Relaxed structures: TiMo2ReS8

Biaxial strain was applied to TiMo2ReS8 in the (010) plane. Positive strain is tensile. Indices refer to the conventional cell of the ordered crystal (Pmm2). The atoms and the rest of the lattice relaxed, so that the only stress is the imposed one.

TiMo2ReS8 (Pmm2), -1% biaxial strain in the (010) plane, relaxed in PBE+D3(BJ):
{"group": "Pmm2", "cell": {"a": 3.154, "b": 11.683, "c": 5.468}, "sites": [["Mo", "1a", 0, 0, 0.3376], ["Mo", "1b", 0, 0.5, 0.6705], ["Re", "1d", 0.5, 0.5, 0.1615], ["S", "2g", 0, 0.1338, 0.6688], ["S", "2g", 0, 0.368, 0.3304], ["S", "2h", 0.5, 0.1313, 0.1688], ["S", "2h", 0.5, 0.3652, 0.8347], ["Ti", "1c", 0.5, 0, 0.8251]]}

TiMo2ReS8 (Pmm2), -0.5% biaxial strain in the (010) plane, relaxed in PBE+D3(BJ):
{"group": "Pmm2", "cell": {"a": 3.17, "b": 11.675, "c": 5.496}, "sites": [["Mo", "1a", 0, 0, 0.3377], ["Mo", "1b", 0, 0.5, 0.6702], ["Re", "1d", 0.5, 0.5, 0.1614], ["S", "2g", 0, 0.1334, 0.669], ["S", "2g", 0, 0.3687, 0.3298], ["S", "2h", 0.5, 0.131, 0.1693], ["S", "2h", 0.5, 0.3658, 0.8346], ["Ti", "1c", 0.5, 0, 0.8252]]}

TiMo2ReS8 (Pmm2), +0.5% biaxial strain in the (010) plane, relaxed in PBE+D3(BJ):
{"group": "Pmm2", "cell": {"a": 3.202, "b": 11.661, "c": 5.551}, "sites": [["Mo", "1a", 0, 0, 0.3377], ["Mo", "1b", 0, 0.5, 0.6698], ["Re", "1d", 0.5, 0.5, 0.1618], ["S", "2g", 0, 0.1327, 0.6687], ["S", "2g", 0, 0.3699, 0.3292], ["S", "2h", 0.5, 0.1303, 0.17], ["S", "2h", 0.5, 0.3669, 0.8349], ["Ti", "1c", 0.5, 0, 0.8251]]}

TiMo2ReS8 (Pmm2), +1% biaxial strain in the (010) plane, relaxed in PBE+D3(BJ):
{"group": "Pmm2", "cell": {"a": 3.218, "b": 11.652, "c": 5.579}, "sites": [["Mo", "1a", 0, 0, 0.3377], ["Mo", "1b", 0, 0.5, 0.6695], ["Re", "1d", 0.5, 0.5, 0.162], ["S", "2g", 0, 0.1323, 0.6686], ["S", "2g", 0, 0.3704, 0.3289], ["S", "2h", 0.5, 0.13, 0.1703], ["S", "2h", 0.5, 0.3674, 0.835], ["Ti", "1c", 0.5, 0, 0.8252]]}

TiMo2ReS8 (Pmm2), +1% biaxial strain in the (010) plane, other dimensions held, relaxed in PBE+D3(BJ):
{"group": "Pmm2", "cell": {"a": 3.218, "b": 11.668, "c": 5.579}, "sites": [["Mo", "1a", 0, 0, 0.3377], ["Mo", "1b", 0, 0.5, 0.6696], ["Re", "1d", 0.5, 0.5, 0.1619], ["S", "2g", 0, 0.1322, 0.6686], ["S", "2g", 0, 0.3706, 0.3289], ["S", "2h", 0.5, 0.1299, 0.1703], ["S", "2h", 0.5, 0.3676, 0.835], ["Ti", "1c", 0.5, 0, 0.8251]]}
